Relaxed structures: Ti4Pt3NiSi8

One point defect at a time was put into Ti4Pt3NiSi8: Ti-on-Si antisite (next to 1 Ni, 4 Si and 5 Ti); Si vacancy (next to 4 Pt and 2 Ti); Ti vacancy (next to 2 Pt and 6 Si). The perfect cell has 32 atoms. Its lattice was held, and the atoms relaxed.

A neutral Si vacancy (next to 4 Pt and 2 Ti) in Ti4Pt3NiSi8 (Pm), 32-atom cell, relaxed in PBE:
31
Lattice="-5.7922 3.6256 -0.2166 5.7922 3.6256 0.2166 -0.4052 -3.6256 -11.7124" pbc="T T T"
Ti -1.479 -1.864 -11.439
Ti -1.479 1.864 -11.439
Si -3.96 1.797 -10.374
Si 1.832 1.828 -10.157
Si -0.444 0 -9.812
Si -0.397 3.626 -9.728
Ni -4.112 0 -8.834
Ni 1.595 0 -8.684
Ti -2.031 1.813 -8.721
Ti 3.761 1.813 -8.504
Si 0.345 -1.825 -7.75
Si 0.345 1.825 -7.75
Si -2.697 0 -6.895
Si 2.949 0 -6.77
Pt 0.762 3.626 -5.956
Pt 0.696 0 -5.945
Pt -1.573 1.886 -5.92
Pt 4.219 1.74 -5.703
Si -3.837 1.835 -5.048
Si 1.955 1.79 -4.832
Si -0.964 3.626 -4.122
Pt 1.071 0 -3.185
Pt 1.416 3.626 -3.164
Ti -2.486 1.96 -2.808
Ti 3.306 1.666 -2.592
Si 0.417 1.876 -1.806
Si 0.417 5.375 -1.806
Si 4.471 3.626 -1.351
Si -1.546 3.626 -1.253
Ti -4.123 3.626 -0.481
Ti 1.81 3.626 -0.258

A neutral Ti vacancy (next to 2 Pt and 6 Si) in Ti4Pt3NiSi8 (Pm), 32-atom cell, relaxed in PBE:
31
Lattice="-5.7922 3.6256 -0.2166 5.7922 3.6256 0.2166 -0.4052 -3.6256 -11.7124" pbc="T T T"
Ti -1.698 1.813 -11.669
Ti -1.618 -1.813 -11.5
Si 1.769 -1.813 -10.152
Si 1.781 1.813 -10.138
Si -0.533 0.024 -9.827
Si -0.533 3.601 -9.827
Ni -4.239 -0.001 -8.848
Ti -2.09 1.813 -8.731
Ni 1.554 0.001 -8.632
Ti 3.723 1.813 -8.501
Si 0.333 -1.813 -7.71
Si 0.329 1.813 -7.733
Si -2.629 0.014 -6.935
Si -2.629 3.611 -6.935
Pt 0.895 -0.034 -5.891
Pt 0.895 3.659 -5.891
Pt -1.395 1.813 -5.785
Pt 4.351 1.813 -5.588
Si -3.612 1.813 -4.866
Si 2.076 1.813 -4.803
Si -0.774 0.099 -4.02
Si -0.774 3.527 -4.02
Pt -4.275 3.623 -3.249
Pt 1.517 3.628 -3.032
Ti 3.657 1.813 -2.72
Si 0.317 5.438 -1.906
Si 0.317 1.813 -1.838
Si -1.974 3.328 -1.7
Si 3.818 3.923 -1.484
Ti -4.24 3.635 -0.425
Ti 1.552 3.617 -0.208
